Relaxed structures: TiCr2Ge6

Biaxial strain was applied to TiCr2Ge6 in the (001) plane. Positive strain is tensile. Indices refer to the conventional cell of the ordered crystal (C222). On the hexagonal axes of the simpler crystal in which Ti and Cr aren't told apart, (001) is of the type {0001}. The atoms and the rest of the lattice relaxed, so that the only stress is the imposed one.

TiCr2Ge6 (C222), -1.5% biaxial strain in the (001) plane, spin-polarized, relaxed in PBE (GPAW):
{"group": "C222", "cell": {"a": 4.755, "b": 8.187, "c": 6.717}, "sites": [["Cr", "4k", 0.25, 0.25, 0.8395], ["Ge", "4h", 0, 0.1671, 0.5], ["Ge", "8l", 0.2498, 0.0841, 0.1638], ["Ti", "2c", 0, 0.5, 0.5]]}

TiCr2Ge6 (C222), -3% biaxial strain in the (001) plane, spin-polarized, relaxed in PBE (GPAW):
{"group": "C222", "cell": {"a": 4.682, "b": 8.063, "c": 6.763}, "sites": [["Cr", "4k", 0.25, 0.25, 0.8403], ["Ge", "4h", 0, 0.167, 0.5], ["Ge", "8l", 0.2494, 0.0837, 0.1642], ["Ti", "2c", 0, 0.5, 0.5]]}

TiCr2Ge6 (C222), -4.5% biaxial strain in the (001) plane, spin-polarized, relaxed in PBE (GPAW):
{"group": "C222", "cell": {"a": 4.61, "b": 7.938, "c": 6.814}, "sites": [["Cr", "4k", 0.25, 0.25, 0.8409], ["Ge", "4h", 0, 0.1669, 0.5], ["Ge", "8l", 0.2492, 0.0834, 0.1646], ["Ti", "2c", 0, 0.5, 0.5]]}

TiCr2Ge6 (C222), -4.5% biaxial strain in the (001) plane, other dimensions held, spin-polarized, relaxed in PBE (GPAW):
{"group": "C222", "cell": {"a": 4.61, "b": 7.938, "c": 6.672}, "sites": [["Cr", "4k", 0.25, 0.25, 0.8389], ["Ge", "4h", 0, 0.1666, 0.5], ["Ge", "8l", 0.2495, 0.0838, 0.1643], ["Ti", "2c", 0, 0.5, 0.5]]}
